Relaxed structures: Ni3Al

Films of Ni3Al with (001) faces were cut to different thicknesses. Each has the bulk's composition, and bare surfaces. Indices refer to the conventional cell of the ordered crystal (Pmmn). On the hexagonal axes of the simpler crystal in which Al and Ni aren't told apart, (001) is of the type {10-10}. The in-plane lattice was held at the bulk's, and all atoms relaxed.

The (001) surface of Ni3Al (Pmmn), 4.3 Å film, relaxed in r2SCAN:
8
Lattice="4.0438 0 0 0 5.0787 0 0 0 15.8064" pbc="T T F"
Al 2.022 0 6.646
Ni 2.022 2.539 6.784
Ni 0 1.293 7.043
Ni 0 3.786 7.043
Ni 2.022 1.247 8.763
Ni 2.022 3.832 8.763
Ni 0 0 9.023
Al 0 2.539 9.16

The (001) surface of Ni3Al (Pmmn), 4.3 Å film, relaxed in PBEsol:
8
Lattice="4.0395 0 0 0 5.0626 0 0 0 15.8064" pbc="T T F"
Al 2.02 0 6.626
Ni 2.02 2.531 6.767
Ni 0 1.289 7.056
Ni 0 3.774 7.056
Ni 2.02 1.243 8.75
Ni 2.02 3.82 8.75
Ni 0 0 9.039
Al 0 2.531 9.18

The (001) surface of Ni3Al (Pmmn), 12.8 Å film, relaxed in r2SCAN:
24
Lattice="4.0438 0 0 0 5.0787 0 0 0 24.3643" pbc="T T F"
Al 2.022 0 6.587
Ni 2.022 2.539 6.7
Ni 0 1.299 7.13
Ni 0 3.779 7.13
Ni 2.022 1.263 8.69
Ni 2.022 3.816 8.69
Ni 0 0 9.237
Al 0 2.539 9.285
Al 2.022 0 10.799
Ni 2.022 2.539 10.851
Ni 0 1.281 11.428
Ni 0 3.797 11.428
Ni 2.022 1.258 12.936
Ni 2.022 3.821 12.936
Ni 0 0 13.514
Al 0 2.539 13.566
Al 2.022 0 15.079
Ni 2.022 2.539 15.127
Ni 0 1.277 15.674
Ni 0 3.802 15.674
Ni 2.022 1.24 17.235
Ni 2.022 3.839 17.235
Ni 0 0 17.664
Al 0 2.539 17.778

The (001) surface of Ni3Al (Pmmn), 12.8 Å film, relaxed in PBEsol:
24
Lattice="4.0395 0 0 0 5.0626 0 0 0 24.3643" pbc="T T F"
Al 2.02 0 6.572
Ni 2.02 2.531 6.693
Ni 0 1.293 7.134
Ni 0 3.769 7.134
Ni 2.02 1.258 8.682
Ni 2.02 3.805 8.682
Ni 0 0 9.24
Al 0 2.531 9.292
Al 2.02 0 10.791
Ni 2.02 2.531 10.846
Ni 0 1.275 11.435
Ni 0 3.787 11.435
Ni 2.02 1.256 12.929
Ni 2.02 3.807 12.929
Ni 0 0 13.518
Al 0 2.531 13.573
Al 2.02 0 15.072
Ni 2.02 2.531 15.124
Ni 0 1.273 15.682
Ni 0 3.789 15.682
Ni 2.02 1.238 17.23
Ni 2.02 3.825 17.23
Ni 0 0 17.671
Al 0 2.531 17.792
